Relaxed structures: SnZrS2Se2

One point defect at a time was put into SnZrS2Se2: Sn-on-S antisite (next to 3 Sn); Sn-on-Se antisite (next to 3 Sn). The perfect cell has 24 atoms. Its lattice was held, and the atoms relaxed.

SnZrS2Se2 (P3m1), relaxed in r2SCAN+D3(BJ)-ATM (our DFT code):
{"group": "P3m1", "cell": {"a": 3.74, "c": 12.174}, "sites": [["S", "1c", "2/3", "1/3", 0.1237], ["S", "1c", "2/3", "1/3", 0.619], ["Se", "1b", "1/3", "2/3", 0.3729], ["Se", "1b", "1/3", "2/3", 0.8742], ["Sn", "1a", 0, 0, 0.005], ["Zr", "1a", 0, 0, 0.5052]]}

SnZrS2Se2 (P3m1), relaxed in LDA (CP2K):
{"group": "P3m1", "cell": {"a": 3.682, "c": 11.615}, "sites": [["S", "1c", "2/3", "1/3", 0.3772], ["S", "1c", "2/3", "1/3", 0.8681], ["Se", "1b", "1/3", "2/3", 0.1308], ["Se", "1b", "1/3", "2/3", 0.6345], ["Sn", "1a", 0, 0, 0.9936], ["Zr", "1a", 0, 0, 0.4958]]}

A neutral Sn-on-Se antisite (next to 3 Sn) in SnZrS2Se2 (P3m1), 24-atom cell, relaxed in r2SCAN+D3(BJ) (our DFT code):
{"group": "P3m1", "cell": {"a": 7.471, "c": 12.084}, "sites": [["S", "1c", "2/3", "1/3", 0.3835], ["S", "1c", "2/3", "1/3", 0.8711], ["S", "3d", 0.1649, 0.3298, 0.382], ["S", "3d", 0.1719, 0.3437, 0.8651], ["Se", "1a", 0, 0, 0.6318], ["Se", "3d", 0.0018, 0.5009, 0.1248], ["Se", "3d", 0.0032, 0.5016, 0.6302], ["Sn", "1a", 0, 0, 0.1703], ["Sn", "1b", "1/3", "2/3", 0.9925], ["Sn", "3d", 0.3289, 0.1645, 0.9836], ["Zr", "1b", "1/3", "2/3", 0.4943], ["Zr", "3d", 0.3346, 0.1673, 0.4998]]}

A neutral Sn-on-Se antisite (next to 3 Sn) in SnZrS2Se2 (P3m1), 24-atom cell, relaxed in rVV10 (our DFT code):
{"group": "P3m1", "cell": {"a": 7.596, "c": 12.002}, "sites": [["S", "1c", "2/3", "1/3", 0.3827], ["S", "1c", "2/3", "1/3", 0.8662], ["S", "3d", 0.1637, 0.3274, 0.3797], ["S", "3d", 0.1728, 0.3455, 0.8608], ["Se", "1a", 0, 0, 0.6346], ["Se", "3d", 0.0011, 0.5006, 0.1303], ["Se", "3d", 0.0052, 0.5026, 0.6317], ["Sn", "1a", 0, 0, 0.1763], ["Sn", "1b", "1/3", "2/3", 0.9942], ["Sn", "3d", 0.3293, 0.1647, 0.9824], ["Zr", "1b", "1/3", "2/3", 0.4917], ["Zr", "3d", 0.3351, 0.1676, 0.4999]]}

A neutral Sn-on-Se antisite (next to 3 Sn) in SnZrS2Se2 (P3m1), 24-atom cell, relaxed in r2SCAN+D3(BJ)-ATM (our DFT code):
{"group": "P3m1", "cell": {"a": 7.481, "c": 12.174}, "sites": [["S", "1c", "2/3", "1/3", 0.3845], ["S", "1c", "2/3", "1/3", 0.8721], ["S", "3d", 0.165, 0.33, 0.383], ["S", "3d", 0.1718, 0.3437, 0.8659], ["Se", "1a", 0, 0, 0.6307], ["Se", "3d", 0.002, 0.501, 0.1239], ["Se", "3d", 0.003, 0.5015, 0.6293], ["Sn", "1a", 0, 0, 0.1692], ["Sn", "1b", "1/3", "2/3", 0.9923], ["Sn", "3d", 0.3289, 0.1644, 0.9836], ["Zr", "1b", "1/3", "2/3", 0.4946], ["Zr", "3d", 0.3346, 0.1673, 0.4997]]}

A neutral Sn-on-Se antisite (next to 3 Sn) in SnZrS2Se2 (P3m1), 24-atom cell, relaxed in LDA (CP2K):
{"group": "P3m1", "cell": {"a": 7.364, "c": 11.615}, "sites": [["S", "1c", "2/3", "1/3", 0.3801], ["S", "1c", "2/3", "1/3", 0.8645], ["S", "3d", 0.1622, 0.3243, 0.3762], ["S", "3d", 0.1712, 0.3424, 0.8601], ["Se", "1a", 0, 0, 0.6382], ["Se", "3d", 0.0011, 0.5005, 0.1303], ["Se", "3d", 0.0076, 0.5038, 0.6347], ["Sn", "1a", 0, 0, 0.1757], ["Sn", "1b", "1/3", "2/3", 0.9932], ["Sn", "3d", 0.3301, 0.165, 0.984], ["Zr", "1b", "1/3", "2/3", 0.4891], ["Zr", "3d", 0.3352, 0.1676, 0.5011]]}
